Relaxed structures: GaTe

In GaTe, a fraction x of the Ga atoms was replaced by Al. Every composition used one cell of 12 atoms with 6 of these sites, and the atoms and the lattice relaxed.

GaTe (C2/m), relaxed in LDA (CP2K):
{"group": "C2/m", "cell": {"a": 17.045, "b": 4.071, "c": 10.313, "beta": 103.34}, "sites": [["Ga", "4i", 0.0632, 0, 0.0824], ["Ga", "4i", 0.1366, 0.5, 0.4196], ["Ga", "4i", 0.2415, 0.5, 0.2991], ["Te", "4i", 0.0387, 0, 0.3294], ["Te", "4i", 0.1568, 0.5, 0.6803], ["Te", "4i", 0.1577, 0.5, 0.0491]]}

AlGa5Te6 (Cm), relaxed in rVV10 (our DFT code):
{"group": "Cm", "cell": {"a": 17.473, "b": 4.188, "c": 10.569, "beta": 102.66}, "sites": [["Al", "2a", 0.4347, 0.5, 0.915], ["Ga", "2a", 0.0625, 0, 0.0789], ["Ga", "2a", 0.1355, 0.5, 0.4195], ["Ga", "2a", 0.2416, 0.5, 0.2982], ["Ga", "2a", 0.2579, 0, 0.7018], ["Ga", "2a", 0.3639, 0, 0.5803], ["Te", "2a", 0.0387, 0, 0.3301], ["Te", "2a", 0.1567, 0.5, 0.682], ["Te", "2a", 0.1594, 0.5, 0.0494], ["Te", "2a", 0.343, 0, 0.9531], ["Te", "2a", 0.344, 0, 0.3202], ["Te", "2a", 0.462, 0.5, 0.6716]]}

AlGa5Te6 (Cm), relaxed in LDA (CP2K):
{"group": "Cm", "cell": {"a": 17.11, "b": 4.066, "c": 10.326, "beta": 103.12}, "sites": [["Al", "2a", 0.4351, 0.5, 0.9144], ["Ga", "2a", 0.0628, 0, 0.0812], ["Ga", "2a", 0.1373, 0.5, 0.4205], ["Ga", "2a", 0.2421, 0.5, 0.3002], ["Ga", "2a", 0.2578, 0, 0.6999], ["Ga", "2a", 0.3625, 0, 0.5794], ["Te", "2a", 0.0402, 0, 0.3306], ["Te", "2a", 0.1568, 0.5, 0.6813], ["Te", "2a", 0.1589, 0.5, 0.0519], ["Te", "2a", 0.3422, 0, 0.9506], ["Te", "2a", 0.3438, 0, 0.3202], ["Te", "2a", 0.4607, 0.5, 0.6698]]}

AlGaTe2 (Cm), relaxed in rVV10 (our DFT code):
{"group": "Cm", "cell": {"a": 17.625, "b": 4.181, "c": 10.643, "beta": 103.9}, "sites": [["Al", "2a", 0.245, 0.5, 0.2918], ["Al", "2a", 0.2548, 0, 0.7083], ["Al", "2a", 0.4355, 0.5, 0.9118], ["Ga", "2a", 0.0615, 0, 0.0826], ["Ga", "2a", 0.1407, 0.5, 0.4149], ["Ga", "2a", 0.3588, 0, 0.5846], ["Te", "2a", 0.0407, 0, 0.3307], ["Te", "2a", 0.1559, 0.5, 0.6787], ["Te", "2a", 0.1576, 0.5, 0.0493], ["Te", "2a", 0.3446, 0, 0.9528], ["Te", "2a", 0.3449, 0, 0.3235], ["Te", "2a", 0.4601, 0.5, 0.6712]]}

AlGaTe2 (Cm), relaxed in LDA (CP2K):
{"group": "Cm", "cell": {"a": 17.315, "b": 4.065, "c": 10.423, "beta": 104.75}, "sites": [["Al", "2a", 0.2452, 0.5, 0.2951], ["Al", "2a", 0.2546, 0, 0.7047], ["Al", "2a", 0.4354, 0.5, 0.9121], ["Ga", "2a", 0.0624, 0, 0.0838], ["Ga", "2a", 0.1423, 0.5, 0.4179], ["Ga", "2a", 0.3574, 0, 0.5819], ["Te", "2a", 0.043, 0, 0.3302], ["Te", "2a", 0.155, 0.5, 0.6782], ["Te", "2a", 0.1567, 0.5, 0.0509], ["Te", "2a", 0.3443, 0, 0.9512], ["Te", "2a", 0.3456, 0, 0.3233], ["Te", "2a", 0.458, 0.5, 0.6706]]}

Al5GaTe6 (Cm), relaxed in rVV10 (our DFT code):
{"group": "Cm", "cell": {"a": 17.755, "b": 4.169, "c": 10.663, "beta": 103.92}, "sites": [["Al", "2a", 0.0638, 0, 0.0867], ["Al", "2a", 0.2446, 0.5, 0.2947], ["Al", "2a", 0.2544, 0, 0.7017], ["Al", "2a", 0.3619, 0, 0.5812], ["Al", "2a", 0.4348, 0.5, 0.9154], ["Ga", "2a", 0.1417, 0.5, 0.4194], ["Te", "2a", 0.0419, 0, 0.3301], ["Te", "2a", 0.1549, 0.5, 0.6797], ["Te", "2a", 0.157, 0.5, 0.0512], ["Te", "2a", 0.342, 0, 0.9484], ["Te", "2a", 0.3443, 0, 0.3212], ["Te", "2a", 0.4586, 0.5, 0.6703]]}

Al5GaTe6 (Cm), relaxed in LDA (CP2K):
{"group": "Cm", "cell": {"a": 17.452, "b": 4.061, "c": 10.458, "beta": 104.76}, "sites": [["Al", "2a", 0.0647, 0, 0.088], ["Al", "2a", 0.2456, 0.5, 0.2983], ["Al", "2a", 0.2528, 0, 0.6992], ["Al", "2a", 0.3595, 0, 0.5781], ["Al", "2a", 0.4341, 0.5, 0.9137], ["Ga", "2a", 0.144, 0.5, 0.4226], ["Te", "2a", 0.0448, 0, 0.3315], ["Te", "2a", 0.1533, 0.5, 0.6794], ["Te", "2a", 0.1574, 0.5, 0.0534], ["Te", "2a", 0.3416, 0, 0.9461], ["Te", "2a", 0.3454, 0, 0.3199], ["Te", "2a", 0.4567, 0.5, 0.6697]]}

AlTe (C2/m), relaxed in rVV10 (our DFT code):
{"group": "C2/m", "cell": {"a": 17.844, "b": 4.163, "c": 10.687, "beta": 104.45}, "sites": [["Al", "4i", 0.0651, 0, 0.0847], ["Al", "4i", 0.1381, 0.5, 0.4214], ["Al", "4i", 0.2445, 0.5, 0.3005], ["Te", "4i", 0.0418, 0, 0.3288], ["Te", "4i", 0.1555, 0.5, 0.6799], ["Te", "4i", 0.1577, 0.5, 0.0527]]}

AlTe (C2/m), relaxed in LDA (CP2K):
{"group": "C2/m", "cell": {"a": 17.532, "b": 4.061, "c": 10.498, "beta": 105.59}, "sites": [["Al", "4i", 0.0659, 0, 0.0866], ["Al", "4i", 0.1422, 0.5, 0.4254], ["Al", "4i", 0.2476, 0.5, 0.3032], ["Te", "4i", 0.0452, 0, 0.3298], ["Te", "4i", 0.1529, 0.5, 0.6809], ["Te", "4i", 0.1581, 0.5, 0.0555]]}
